Tetragonal AlInMnNi from first principles

AlInMnNi was modelled from Al2MnCu (P4/mmm) by replacing Cu by Ni, then making a 1 + 1 superlattice of Al and In (001) planes.

How was it computed?
PBE: plane-wave DFT (VASP), gave the structure
PET-OMat-S: machine-learned potential, relaxed for itself
r2SCAN: meta-GGA DFT (GPAW), at the PBE geometry

Computing times, on virtual CPUs of a shared server
Method | k-points | One run
PBE (VASP) | 12×12×5 | not given
r2SCAN (GPAW) | 12×12×5 | 2.9 min on 8 CPUs
PET-OMat-S | n/a | under 1 s on 1 CPU
One run is the wall time to compute the 4-atom cell from scratch, at fixed geometry with those k-points, plus any analysis of its bands, orbitals and charges, which differs between methods.

The formation energy's elemental references include antiferromagnetic fcc Mn. Bulk AlInMnNi (1 + 1 superlattice) was computed with parallel spins. At its relaxed geometry under PBE, the lower of two antiparallel starts ends within 15 meV per magnetic atom, so the true order is left open.

What does the calculation predict?
Method | Formation energy (eV/atom) | Spin moment per atom (μB) | Volume per atom (Å³) | Bulk modulus (GPa)
PBE | −0.190 | 0.66 | 14.60 | n/a
PET-OMat-S | −0.195 | n/a | 14.43 | 104
r2SCAN | n/a | 0.78 | n/a | n/a

It has no band gap in PBE, and the states at the Fermi level are mainly Mn d and Ni d.

What is known of its stability?
At 0 K, PET-OMat-S finds no imaginary vibration in a supercell of 16 atoms.

Where are the atoms?
The crystal is tetragonal (P4mm). Its primitive cell in JSON:
{"lattice_angstrom": [[2.9191, 0.0, 0.0], [0.0, 2.9191, 0.0], [0.0, 0.0, 6.8526]], "species": ["In", "Al", "Mn", "Ni"], "fractional": [[0.0, 0.0, 0.7628], [0.0, 0.0, 0.2333], [0.5, 0.5, 0.4705], [0.5, 0.5, 0.0335]]}